Relaxed structures: TaSn2S3Se3

The amount of Br in TaSn2S3Se3 was varied, by putting it in place of one Se atom (site 1 of 3) in cells of 36 and 18 atoms. In each cell the atoms and the lattice relaxed.

TaSn2S3Se3 (P3m1), relaxed in r2SCAN+rVV10:
{"group": "P3m1", "cell": {"a": 3.643, "c": 18.285}, "sites": [["S", "1b", "1/3", "2/3", 0.751], ["S", "1c", "2/3", "1/3", 0.2506], ["S", "1c", "2/3", "1/3", 0.91], ["Se", "1b", "1/3", "2/3", 0.08], ["Se", "1b", "1/3", "2/3", 0.4207], ["Se", "1c", "2/3", "1/3", 0.5893], ["Sn", "1a", 0, 0, 0.3315], ["Sn", "1a", 0, 0, 0.9909], ["Ta", "1a", 0, 0, 0.676]]}

Br substituting for Se (site 1 of 3) in TaSn2S3Se3 (P3m1), 8.33% Br, relaxed in r2SCAN+D3(BJ):
{"group": "P3m1", "cell": {"a": 7.292, "c": 18.323}, "sites": [["Br", "1a", 0, 0, 0.0872], ["S", "1a", 0, 0, 0.7505], ["S", "1c", "2/3", "1/3", 0.2516], ["S", "1c", "2/3", "1/3", 0.9042], ["S", "3d", 0.0005, 0.5002, 0.7504], ["S", "3d", 0.1648, 0.3295, 0.9109], ["S", "3d", 0.167, 0.334, 0.2517], ["Se", "1a", 0, 0, 0.4211], ["Se", "1c", "2/3", "1/3", 0.5896], ["Se", "3d", 0.1666, 0.3332, 0.5893], ["Se", "3d", 0.5001, 0.0001, 0.4212], ["Se", "3d", 0.501, 0.002, 0.0799], ["Sn", "1b", "1/3", "2/3", 0.3327], ["Sn", "1b", "1/3", "2/3", 0.9921], ["Sn", "3d", 0.3335, 0.1667, 0.3324], ["Sn", "3d", 0.3447, 0.1724, 0.9871], ["Ta", "1b", "1/3", "2/3", 0.6755], ["Ta", "3d", 0.3328, 0.1664, 0.6756]]}

Br substituting for Se (site 1 of 3) in TaSn2S3Se3 (P3m1), 8.33% Br, relaxed in rVV10:
{"group": "P3m1", "cell": {"a": 7.436, "c": 18.192}, "sites": [["Br", "1a", 0, 0, 0.091], ["S", "1a", 0, 0, 0.7517], ["S", "1c", "2/3", "1/3", 0.2483], ["S", "1c", "2/3", "1/3", 0.9019], ["S", "3d", 0.0006, 0.5003, 0.7515], ["S", "3d", 0.1646, 0.3293, 0.9085], ["S", "3d", 0.1675, 0.335, 0.2486], ["Se", "1a", 0, 0, 0.4234], ["Se", "1c", "2/3", "1/3", 0.5882], ["Se", "3d", 0.1666, 0.3333, 0.5877], ["Se", "3d", 0.5003, 0.0006, 0.4238], ["Se", "3d", 0.501, 0.0021, 0.0833], ["Sn", "1b", "1/3", "2/3", 0.3324], ["Sn", "1b", "1/3", "2/3", 0.9927], ["Sn", "3d", 0.3335, 0.1668, 0.3316], ["Sn", "3d", 0.3448, 0.1724, 0.9871], ["Ta", "1b", "1/3", "2/3", 0.6762], ["Ta", "3d", 0.3322, 0.1661, 0.676]]}

Br substituting for Se (site 1 of 3) in TaSn2S3Se3 (P3m1), 8.33% Br, relaxed in r2SCAN+rVV10:
{"group": "P3m1", "cell": {"a": 7.296, "c": 18.355}, "sites": [["Br", "1a", 0, 0, 0.0872], ["S", "1a", 0, 0, 0.7504], ["S", "1c", "2/3", "1/3", 0.2516], ["S", "1c", "2/3", "1/3", 0.9043], ["S", "3d", 0.0005, 0.5002, 0.7503], ["S", "3d", 0.1647, 0.3295, 0.911], ["S", "3d", 0.167, 0.334, 0.2517], ["Se", "1a", 0, 0, 0.4211], ["Se", "1c", "2/3", "1/3", 0.5896], ["Se", "3d", 0.1666, 0.3332, 0.5893], ["Se", "3d", 0.5001, 0.0002, 0.4213], ["Se", "3d", 0.501, 0.0019, 0.0799], ["Sn", "1b", "1/3", "2/3", 0.3328], ["Sn", "1b", "1/3", "2/3", 0.9921], ["Sn", "3d", 0.3335, 0.1667, 0.3324], ["Sn", "3d", 0.3448, 0.1724, 0.9872], ["Ta", "1b", "1/3", "2/3", 0.6754], ["Ta", "3d", 0.3328, 0.1664, 0.6755]]}

Br substituting for Se (site 1 of 3) in TaSn2S3Se3 (P3m1), 8.33% Br, relaxed in HSE06+D3(BJ):
{"group": "P3m1", "cell": {"a": 7.191, "c": 17.624}, "sites": [["Br", "1a", 0, 0, 0.0895], ["S", "1a", 0, 0, 0.754], ["S", "1c", "2/3", "1/3", 0.2493], ["S", "1c", "2/3", "1/3", 0.9006], ["S", "3d", 0.0008, 0.5004, 0.7538], ["S", "3d", 0.1649, 0.3299, 0.9077], ["S", "3d", 0.1673, 0.3347, 0.2496], ["Se", "1a", 0, 0, 0.425], ["Se", "1c", "2/3", "1/3", 0.5854], ["Se", "3d", 0.1665, 0.3331, 0.585], ["Se", "3d", 0.5004, 0.0009, 0.4254], ["Se", "3d", 0.501, 0.0021, 0.0826], ["Sn", "1b", "1/3", "2/3", 0.3341], ["Sn", "1b", "1/3", "2/3", 0.9913], ["Sn", "3d", 0.3335, 0.1667, 0.3331], ["Sn", "3d", 0.3449, 0.1724, 0.9864], ["Ta", "1b", "1/3", "2/3", 0.6749], ["Ta", "3d", 0.3325, 0.1663, 0.6751]]}

Br substituting for Se (site 1 of 3) in TaSn2S3Se3 (P3m1), 16.7% Br, relaxed in r2SCAN+D3(BJ):
18
Lattice="3.6482 0 0 -1.8241 3.1594 0 0 0 36.83" pbc="T T T"
Br 0 2.106 1.676
S 1.824 1.053 4.763
Sn 0 0 6.236
Se 0 2.106 7.865
Se 1.824 1.053 10.94
Ta 0 0 12.521
S 0 2.106 13.888
S 1.824 1.053 16.785
Sn 0 0 18.259
Se 0 2.106 19.883
S 1.824 1.053 22.988
Sn 0 0 24.462
Se 0 2.106 26.089
Se 1.824 1.053 29.163
Ta 0 0 30.742
S 0 2.106 32.108
S 1.824 1.053 35.03
Sn 0 0 36.488

Br substituting for Se (site 1 of 3) in TaSn2S3Se3 (P3m1), 16.7% Br, relaxed in rVV10:
18
Lattice="3.7213 0 0 -1.8606 3.2227 0 0 0 36.5366" pbc="T T T"
Br 0 2.148 1.731
S 1.861 1.074 4.675
Sn 0 0 6.178
Se 0 2.148 7.854
Se 1.861 1.074 10.828
Ta 0 0 12.435
S 0 2.148 13.803
S 1.861 1.074 16.613
Sn 0 0 18.121
Se 0 2.148 19.786
S 1.861 1.074 22.742
Sn 0 0 24.249
Se 0 2.148 25.921
Se 1.861 1.074 28.898
Ta 0 0 30.503
S 0 2.148 31.869
S 1.861 1.074 34.699
Sn 0 0 36.193

Br substituting for Se (site 1 of 3) in TaSn2S3Se3 (P3m1), 16.7% Br, relaxed in r2SCAN+rVV10:
18
Lattice="3.6501 0 0 -1.825 3.1611 0 0 0 36.8732" pbc="T T T"
Br 0 2.107 1.681
S 1.825 1.054 4.76
Sn 0 0 6.236
Se 0 2.107 7.867
Se 1.825 1.054 10.95
Ta 0 0 12.532
S 0 2.107 13.901
S 1.825 1.054 16.804
Sn 0 0 18.281
Se 0 2.107 19.907
S 1.825 1.054 23.017
Sn 0 0 24.493
Se 0 2.107 26.123
Se 1.825 1.054 29.202
Ta 0 0 30.783
S 0 2.107 32.15
S 1.825 1.054 35.074
Sn 0 0 36.535

Br substituting for Se (site 1 of 3) in TaSn2S3Se3 (P3m1), 16.7% Br, relaxed in HSE06+D3(BJ):
18
Lattice="3.5958 0 0 -1.7979 3.1141 0 0 0 35.5498" pbc="T T T"
Br 0 2.076 1.661
S 1.798 1.038 4.592
Sn 0 0 6.061
Se 0 2.076 7.688
Se 1.798 1.038 10.5
Ta 0 0 12.091
S 0 2.076 13.477
S 1.798 1.038 16.16
Sn 0 0 17.626
Se 0 2.076 19.248
S 1.798 1.038 22.14
Sn 0 0 23.609
Se 0 2.076 25.233
Se 1.798 1.038 28.045
Ta 0 0 29.634
S 0 2.076 31.019
S 1.798 1.038 33.74
Sn 0 0 35.2
